Relaxed structures: BaAuZnIn

Films of BaAuZnIn with (11-20) faces were cut to different thicknesses. Each has the bulk's composition, and bare surfaces. Indices refer to the conventional cell of the ordered crystal (R3m). The in-plane lattice was held at the bulk's, and all atoms relaxed.

BaAuZnIn (R3m), relaxed in r2SCAN:
{"group": "R3m", "cell": {"a": 4.603, "c": 18.214}, "sites": [["Au", "3a", 0, 0, 0.8003], ["Ba", "3a", 0, 0, 0.9995], ["In", "3a", 0, 0, 0.197], ["Zn", "3a", 0, 0, 0.4691]]}

The (11-20) surface of BaAuZnIn (R3m), 4.5 Å film, relaxed in r2SCAN:
8
Lattice="6.6295 0.0018 0 -3.1973 7.3026 0 0 0 15.2741" pbc="T T F"
In 1.838 2.221 6.27
Zn 3.69 0.072 6.511
Ba -1.561 3.815 6.492
Au 1.752 5.098 6.615
Au 3.351 1.447 8.66
Ba 0.038 0.164 8.782
Zn 2.091 3.724 8.763
In 0.24 5.872 9.005

The (11-20) surface of BaAuZnIn (R3m), 4.5 Å film, relaxed in PBEsol:
8
Lattice="6.5115 -0.0267 0 -3.1718 7.2443 0 0 0 15.2741" pbc="T T F"
In 1.739 2.171 6.283
Zn 3.761 0.119 6.454
Ba -1.605 3.753 6.53
Au 1.675 5.029 6.644
Au 3.261 1.407 8.63
Ba -0.019 0.13 8.744
Zn 2.175 3.742 8.82
In 0.153 5.793 8.991

The (11-20) surface of BaAuZnIn (R3m), 6.8 Å film, relaxed in r2SCAN:
12
Lattice="6.6295 0.0018 0 -3.1973 7.3026 0 0 0 17.5482" pbc="T T F"
Ba -1.532 3.835 6.159
In 1.879 2.213 6.491
Zn 3.632 0.075 6.576
Au 1.584 4.989 6.764
Ba 6.452 0.085 8.774
Au 3.49 1.522 8.774
Zn 2.936 4.04 8.774
In -0.219 5.751 8.774
Au 1.584 4.989 10.784
Zn 3.632 0.075 10.973
In 1.879 2.213 11.058
Ba -1.532 3.835 11.389

The (11-20) surface of BaAuZnIn (R3m), 6.8 Å film, relaxed in PBEsol:
12
Lattice="6.5115 -0.0267 0 -3.1718 7.2443 0 0 0 17.5482" pbc="T T F"
Ba -1.528 3.783 6.185
In 1.809 2.181 6.543
Zn 3.583 0.059 6.59
Au 1.539 4.942 6.786
Ba 6.325 0.057 8.774
Au 3.45 1.506 8.774
Zn 2.929 4.022 8.774
In -0.289 5.675 8.774
Au 1.539 4.942 10.763
Zn 3.583 0.059 10.958
In 1.809 2.181 11.005
Ba -1.528 3.783 11.364

The (11-20) surface of BaAuZnIn (R3m), 9.1 Å film, relaxed in r2SCAN:
16
Lattice="6.6295 0.0018 0 -3.1973 7.3026 0 0 0 19.8224" pbc="T T F"
Ba -1.386 3.904 6.123
In 2.064 2.309 6.36
Zn 3.788 0.171 6.481
Au 1.69 5.118 6.61
Ba 3.292 7.294 8.633
Au 3.265 1.391 8.822
Zn 2.214 3.763 8.783
In -0.056 5.768 8.806
Zn 3.813 0.112 11.039
In 1.542 2.117 11.017
Au 1.666 5.042 11
Ba 4.891 3.643 11.189
Au 3.288 1.467 13.213
Zn 2.19 3.822 13.341
In 0.465 5.96 13.462
Ba 0.213 0.252 13.7

The (11-20) surface of BaAuZnIn (R3m), 9.1 Å film, relaxed in PBEsol:
16
Lattice="6.5115 -0.0267 0 -3.1718 7.2443 0 0 0 19.8224" pbc="T T F"
Ba -1.443 3.834 6.263
In 1.936 2.253 6.412
Zn 3.697 0.139 6.494
Au 1.598 5.043 6.633
Ba 3.214 7.208 8.62
Au 3.272 1.391 8.809
Zn 2.278 3.78 8.799
In -0.074 5.712 8.865
Zn 3.864 0.158 11.023
In 1.512 2.09 10.957
Au 1.686 5.013 11.013
Ba 4.8 3.586 11.202
Au 3.184 1.421 13.189
Zn 2.111 3.761 13.328
In 0.35 5.875 13.411
Ba 0.143 0.212 13.559

The (11-20) surface of BaAuZnIn (R3m), 11.4 Å film, relaxed in r2SCAN:
20
Lattice="6.6295 0.0018 0 -3.1973 7.3026 0 0 0 22.0965" pbc="T T F"
Ba -1.283 4.002 6.039
In 2.154 2.357 6.333
Zn 3.811 0.176 6.439
Au 1.753 5.146 6.557
Ba 6.531 0.019 8.546
Au 3.258 1.4 8.8
Zn 2.141 3.77 8.784
In 0.001 5.789 8.819
Zn 3.771 0.13 11.048
In 1.539 2.054 11.048
Ba 4.86 3.548 11.048
Au 1.586 4.986 11.048
Au 3.258 1.4 13.297
Zn 2.141 3.77 13.313
In 0.001 5.789 13.277
Ba 6.531 0.019 13.55
Au 1.753 5.146 15.54
Zn 3.811 0.176 15.657
In 2.154 2.357 15.763
Ba -1.283 4.002 16.057

The (11-20) surface of BaAuZnIn (R3m), 11.4 Å film, relaxed in PBEsol:
20
Lattice="6.5115 -0.0267 0 -3.1718 7.2443 0 0 0 22.0965" pbc="T T F"
Ba -1.404 3.886 6.239
In 1.965 2.277 6.392
Zn 3.719 0.158 6.465
Au 1.632 5.069 6.604
Ba 3.241 7.217 8.617
Au 3.276 1.41 8.79
Zn 2.222 3.787 8.802
In -0.038 5.751 8.868
Zn 3.796 0.168 11.048
In 1.562 2.035 11.048
Ba 4.843 3.498 11.048
Au 1.61 4.955 11.048
In -0.038 5.751 13.228
Au 3.276 1.41 13.307
Zn 2.222 3.787 13.294
Ba 3.241 7.217 13.48
Au 1.632 5.069 15.493
Zn 3.719 0.158 15.631
In 1.965 2.277 15.705
Ba -1.404 3.886 15.858
